Relaxed structures: NiZn3

Superlattices of NiZn3 and PtZn3 were built with (001) interfaces. Each has n planes of Ni and then n of Pt, and n was varied. Each stands free: its atoms and lattice relaxed, so the two kinds of layer share one in-plane lattice. The two pure crystals are given unstrained, in the same structure.

NiZn3 (I4/mmm), relaxed in vdW-DF3-opt2 (Quantum ESPRESSO):
{"group": "I4/mmm", "cell": {"a": 3.612, "c": 7.738}, "sites": [["Ni", "2a", 0, 0, 0], ["Zn", "2b", 0, 0, 0.5], ["Zn", "4d", 0, 0.5, 0.25]]}

NiZn3 (I4/mmm), relaxed in optB88-vdW (SIESTA):
{"group": "I4/mmm", "cell": {"a": 3.605, "c": 7.727}, "sites": [["Ni", "2a", 0, 0, 0], ["Zn", "2b", 0, 0, 0.5], ["Zn", "4d", 0, 0.5, 0.25]]}

NiPtZn6 (P4/mmm), 1 + 1 superlattice, relaxed in PBEsol (VASP):
{"group": "P4/mmm", "cell": {"a": 3.67, "c": 7.814}, "sites": [["Ni", "1d", 0.5, 0.5, 0.5], ["Pt", "1a", 0, 0, 0], ["Zn", "1b", 0, 0, 0.5], ["Zn", "1c", 0.5, 0.5, 0], ["Zn", "4i", 0, 0.5, 0.2598]]}

NiPtZn6 (P4/mmm), 1 + 1 superlattice, relaxed in vdW-DF3-opt2 (Quantum ESPRESSO):
{"group": "P4/mmm", "cell": {"a": 3.682, "c": 7.861}, "sites": [["Ni", "1d", 0.5, 0.5, 0.5], ["Pt", "1a", 0, 0, 0], ["Zn", "1b", 0, 0, 0.5], ["Zn", "1c", 0.5, 0.5, 0], ["Zn", "4i", 0, 0.5, 0.2604]]}

NiPtZn6 (P4/mmm), 1 + 1 superlattice, relaxed in optB88-vdW (SIESTA):
{"group": "P4/mmm", "cell": {"a": 3.699, "c": 7.816}, "sites": [["Ni", "1d", 0.5, 0.5, 0.5], ["Pt", "1a", 0, 0, 0], ["Zn", "1b", 0, 0, 0.5], ["Zn", "1c", 0.5, 0.5, 0], ["Zn", "4i", 0, 0.5, 0.2604]]}

NiPtZn6 (P4/nmm), 2 + 2 superlattice, relaxed in PBEsol (VASP):
{"group": "P4/nmm", "origin": 2, "cell": {"a": 3.677, "c": 15.563}, "sites": [["Ni", "2c", 0.25, 0.25, 0.8781], ["Pt", "2c", 0.25, 0.25, 0.3728], ["Zn", "2a", 0.25, 0.75, 0], ["Zn", "2b", 0.25, 0.75, 0.5], ["Zn", "2c", 0.25, 0.25, 0.1191], ["Zn", "2c", 0.25, 0.25, 0.6324], ["Zn", "4f", 0.25, 0.75, 0.2402]]}

NiPtZn6 (P4/nmm), 2 + 2 superlattice, relaxed in vdW-DF3-opt2 (Quantum ESPRESSO):
{"group": "P4/nmm", "origin": 2, "cell": {"a": 3.687, "c": 15.68}, "sites": [["Ni", "2c", 0.25, 0.25, 0.8781], ["Pt", "2c", 0.25, 0.25, 0.3729], ["Zn", "2a", 0.25, 0.75, 0], ["Zn", "2b", 0.25, 0.75, 0.5], ["Zn", "2c", 0.25, 0.25, 0.1187], ["Zn", "2c", 0.25, 0.25, 0.6331], ["Zn", "4f", 0.25, 0.75, 0.2397]]}

NiPtZn6 (P4/nmm), 2 + 2 superlattice, relaxed in optB88-vdW (SIESTA):
{"group": "P4/nmm", "origin": 2, "cell": {"a": 3.702, "c": 15.587}, "sites": [["Ni", "2c", 0.25, 0.25, 0.8783], ["Pt", "2c", 0.25, 0.25, 0.3725], ["Zn", "2a", 0.25, 0.75, 0], ["Zn", "2b", 0.25, 0.75, 0.5], ["Zn", "2c", 0.25, 0.25, 0.1189], ["Zn", "2c", 0.25, 0.25, 0.6326], ["Zn", "4f", 0.25, 0.75, 0.2398]]}

PtZn3 (I4/mmm), relaxed in vdW-DF3-opt2 (Quantum ESPRESSO):
{"group": "I4/mmm", "cell": {"a": 3.742, "c": 7.975}, "sites": [["Pt", "2a", 0, 0, 0], ["Zn", "2b", 0, 0, 0.5], ["Zn", "4d", 0, 0.5, 0.25]]}

PtZn3 (I4/mmm), relaxed in optB88-vdW (SIESTA):
{"group": "I4/mmm", "cell": {"a": 3.763, "c": 7.935}, "sites": [["Pt", "2a", 0, 0, 0], ["Zn", "2b", 0, 0, 0.5], ["Zn", "4d", 0, 0.5, 0.25]]}
